Computed properties of TiNiAl2 (Pmn21)

The starting structure is that of TiSi (Pnma), with half of the Ti replaced by Ni and Si replaced by Al in one ordered arrangement.

PBEsol: plane-wave DFT (VASP), gave the structure
PET-OMat-S: machine-learned potential, relaxed for itself

Computing times, on virtual CPUs of a shared server
Method | k-points | One run
PBEsol (VASP) | 10×8×7 | 4 min on 1 CPU
MS2 (VASP) | 10×8×7 | 5.6 min on 6 CPUs
PET-OMat-S | n/a | under 1 s on 1 CPU
One run is the wall time to compute the 8-atom cell from scratch, at fixed geometry with those k-points, plus any analysis of its bands, orbitals and charges, which differs between methods.

A machine-learned potential finds that this structure, once disturbed, distorts and gains at least 30 meV per atom. The density of states is a broadened average over interpolated bands, and can be 20% or more from the value at the Fermi level itself. The properties listed below are for a state with no moment on Ni.

Orthorhombic, Pmn21 (No. 31), with a = 4.156 Å, b = 5.039 Å, c = 5.330 Å
Al 2a (0, 0.134, 0.881), 2a (0, 0.697, 0.623)
Ti 2a (0, 0.636, 0.120)
Ni 2a (0, 0.168, 0.375)

At 0 K, PET-OMat-S finds it unstable, with imaginary vibration in a supercell of 64 atoms (down to 42i cm⁻¹).

Method | Formation energy (eV/atom) | Volume per atom (Å³) | Bulk modulus (GPa) | Density of states at E_F (states/eV per atom)
PBEsol | −0.438 | 13.95 | n/a | 0.72
PET-OMat-S | −0.437 | 14.32 | 124 | n/a

It has no band gap in PBEsol, and the states at the Fermi level are mainly Ti d and Ni d. The force field EAM has no result, as it relaxes the parent to another structure.